Sc12SbAsSe10 (C2/m)

This crystal was derived from Sc6AsSe5 (C2/m) by replacing 50% of the As by Sb in an ordered pattern.

Method
The geometry is from r2SCAN (VASP, 450 eV cutoff) under symmetry constraints. Values from PBEsol (VASP) and the machine-learned potential PET-OMat-S follow a separate relaxation.

Computing times, on virtual CPUs of a shared Intel Xeon server
Method | k-points | One run
r2SCAN (VASP) | 5×4×4 | 5.9 min on 16 CPUs
PBEsol (VASP) | 5×4×4 | 3.3 min on 12 CPUs
mBEEF (VASP) | 5×4×4 | 6.1 min on 16 CPUs
PET-OMat-S | n/a | under 1 s on 1 CPU
One run is the wall time to compute the 24-atom cell from scratch, at fixed geometry with those k-points, plus any analysis of its bands, orbitals and charges, which differs between methods.

The density of states is a broadened average over interpolated bands, and can be 20% or more from the value at the Fermi level itself.

Properties
Property | r2SCAN | PBEsol | PET-OMat-S
Formation energy (eV/atom) | −1.745 | −1.599 | −1.519
Volume per atom (Å³) | 20.91 | 20.12 | 21.05
Bulk modulus (GPa) | n/a | n/a | 76
Density of states within 0.4 eV of E_F (states/eV per atom) | 0.57 | 0.56 | n/a

It has no band gap in r2SCAN, and the states at the Fermi level are mainly Sc d.

Stability
At 0 K, PET-OMat-S finds no imaginary vibration in a supercell of 48 atoms.

Structure
The crystal is monoclinic, C2/m (No. 12), with a = 12.919 Å, b = 11.688 Å, c = 6.752 Å, β = 100.2°. Its sites are Sc 4i (0.3790, 0, 0.139), 4i (0.1299, 0, 0.387), 8j (0.3716, 0.3278, 0.129), 8j (0.1214, 0.3399, 0.380); Sb 2a (0, 0, 0); As 2d (0, 1/2, 1/2); Se 4i (0.7473, 0, 0.240), 4h (0, 0.1673, 1/2), 4g (0, 0.3341, 0), 8j (0.2473, 0.1671, 0.253).